Relaxed structures: CsCdAs3O6

In CsCdAs3O6, every Cd atom was replaced by Zn or Hg. Each began in the structure of CsCdAs3O6, and the atoms and the lattice relaxed within its symmetry.

CsCdAs3O6 (R3), relaxed in r2SCAN (VASP):
{"group": "R3", "cell": {"a": 9.793, "c": 7.989}, "sites": [["As", "9b", 0.044, 0.4559, 0.5077], ["Cd", "3a", 0, 0, 0.0075], ["Cs", "3a", 0, 0, 0.462], ["O", "9b", 0.0406, 0.3461, 0.3239], ["O", "9b", 0.1877, 0.7391, 0.8217]]}

CsZnAs3O6 (R3), relaxed in PBEsol (Quantum ESPRESSO):
{"group": "R3", "cell": {"a": 9.289, "c": 8.035}, "sites": [["As", "9b", 0.0508, 0.4635, 0.5054], ["Cs", "3a", 0, 0, 0.4688], ["O", "9b", 0.0423, 0.3365, 0.3251], ["O", "9b", 0.173, 0.7228, 0.8042], ["Zn", "3a", 0, 0, 0.0567]]}
